Crystal record: Be2BrCl3 (Cm)

Be2BrCl3 was modelled from BeCl2 (Ibam) by replacing 25% of the Cl by Br in an ordered pattern.

The geometry is from PBE+D3(BJ) (VASP, 370 eV cutoff) under symmetry constraints. Single-point runs followed with the hybrid HSE06@PBE (GPAW). Values from PBEsol+D3 (GPAW) follow a separate relaxation.

Computing times, on virtual CPUs of a shared server
Method | k-points | One run
PBE+D3(BJ) (VASP) | 7×7×7 | not given
PBEsol+D3 (GPAW) | 7×7×7 | 2 min on 2 CPUs
HSE06@PBE (GPAW) | 4×4×4 | 2.4 min on 2 CPUs
One run is the wall time to compute the 6-atom cell from scratch, at fixed geometry with those k-points, plus any analysis of its bands, orbitals and charges, which differs between methods.

The formation energy's elemental references include the Br2 molecule.

The crystal is monoclinic (Cm). Its primitive cell in extended XYZ format, in Å:
6
Lattice="-2.6834 5.0465 2.6302 2.6834 -5.0465 2.6302 2.6134 5.0093 -2.6302" pbc="T T T"
Be 0.019 -0.018 1.295
Be 0.019 -0.018 3.965
Br 1.425 6.237 0
Cl 1.074 -1.118 2.63
Cl 1.156 1.048 0
Cl 1.533 3.888 2.63

Be has 1 Br at 2.19 and 3 Cl at 2.03 Å.

Property | Method and value
Band gap (eV) | PBE+D3(BJ) gives 6.07, HSE06@PBE gives 7.36, PBEsol+D3 gives 5.76
Formation energy (eV/atom) | PBE+D3(BJ) gives −1.402, PBEsol+D3 gives −1.434
Volume per atom (Å³) | PBE+D3(BJ) gives 23.35, PBEsol+D3 gives 21.94
Mean static permittivity | PBE+D3(BJ) gives 3.7
Bulk modulus (GPa) | PBE+D3(BJ) gives 11
Harmonic-mean electron mass (m_e) | PBE+D3(BJ) gives 0.472
Mean electronic permittivity | PBE+D3(BJ) gives 2.75
Shear modulus (GPa) | PBE+D3(BJ) gives 7

In PBE+D3(BJ) the gap is indirect; the valence edge is mainly Br p and Cl p.

At 0 K, PBE+D3(BJ) finds no imaginary vibration at the zone centre.